Relaxed structures: MgCuHfO4

In MgCuHfO4, a fraction x of the Hf atoms was replaced by Si. Every composition used one cell of 14 atoms with 2 of these sites, and the atoms and the lattice relaxed.

Mg2Cu2HfSiO8 (C2/m), spin-polarized, relaxed in PBEsol (VASP):
{"group": "C2/m", "cell": {"a": 10.206, "b": 5.872, "c": 5.898, "beta": 123.46}, "sites": [["Cu", "4i", 0.1386, 0.5, 0.8969], ["Hf", "2a", 0, 0, 0], ["Mg", "4f", 0.25, 0.25, 0.5], ["O", "4i", 0.2111, 0, 0.7026], ["O", "4i", 0.2373, 0, 0.2516], ["O", "8j", 0.0063, 0.2206, 0.2811], ["Si", "2c", 0, 0, 0.5]]}

MgCuSiO4 (Imma), spin-polarized, relaxed in PBEsol (VASP):
{"group": "Imma", "cell": {"a": 5.531, "b": 5.85, "c": 8.32}, "sites": [["Cu", "4e", 0, 0.25, 0.3874], ["Mg", "4a", 0, 0, 0], ["O", "8h", 0, 0.0412, 0.7534], ["O", "8i", 0.2425, 0.25, 0.9619], ["Si", "4d", 0.25, 0.25, 0.75]]}
